Crystal record: HfTi2MoN4 (P3m1)

The starting structure is that of HfN (P6_3/mmc), with 1/2 of the Hf replaced by Ti and 1/4 of the Hf replaced by Mo in one ordered arrangement.

How was it computed?
Structure relaxed by PBE in the program GPAW. Relaxed separately: the machine-learned potential PET-MAD-S 1.6 and PBEsol (VASP).

Computing times, on virtual CPUs of a shared server
Method | k-points | One run
PBE (GPAW) | 14×14×4 | 1.7 min on 8 CPUs
PBEsol (VASP) | 14×14×4 | not given
SCAN (VASP) | 14×14×4 | not given
PET-MAD-S 1.6 | n/a | under 1 s on 1 CPU
One run is the wall time to compute the 8-atom cell from scratch, at fixed geometry with those k-points, plus any analysis of its bands, orbitals and charges, which differs between methods.

The density of states is a broadened average over interpolated bands, and can be 20% or more from the value at the Fermi level itself. The k-mesh alone can make changes of about 3% in the density of states, so its trend here is hardly resolved.

Where are the atoms?
data_HfTi2MoN4
_symmetry_space_group_name_H-M 'P3m1'
_symmetry_Int_Tables_number 156
_cell_length_a 2.973
_cell_length_b 2.973
_cell_length_c 10.735
_cell_angle_alpha 90
_cell_angle_beta 90
_cell_angle_gamma 120
loop_
_atom_site_label
_atom_site_fract_x
_atom_site_fract_y
_atom_site_fract_z
N1 0.3333 0.6667 0.0043
N2 0.3333 0.6667 0.759
N3 0.3333 0.6667 0.488
N4 0.3333 0.6667 0.2488
Ti1 0 0 0.1338
Ti2 0.6667 0.3333 0.3681
Mo1 0.6667 0.3333 0.8811
Hf1 0 0 0.6169

What is known of its stability?
At 0 K, PET-MAD-S 1.6 finds no imaginary vibration in a supercell of 32 atoms.

What does the calculation predict?
Property | Method and value
Formation energy (eV/atom) | PBE gives −1.205, PET-MAD-S 1.6 gives −1.507, PBEsol gives −1.468
Volume per atom (Å³) | PBE gives 10.27, PET-MAD-S 1.6 gives 10.06, PBEsol gives 9.94
Bulk modulus (GPa) | PET-MAD-S 1.6 gives 247
Density of states at E_F (states/eV per atom) | PBE gives 0.59, PBEsol gives 0.57

It has no band gap in PBE, and the states at the Fermi level are mainly Ti d and Mo d.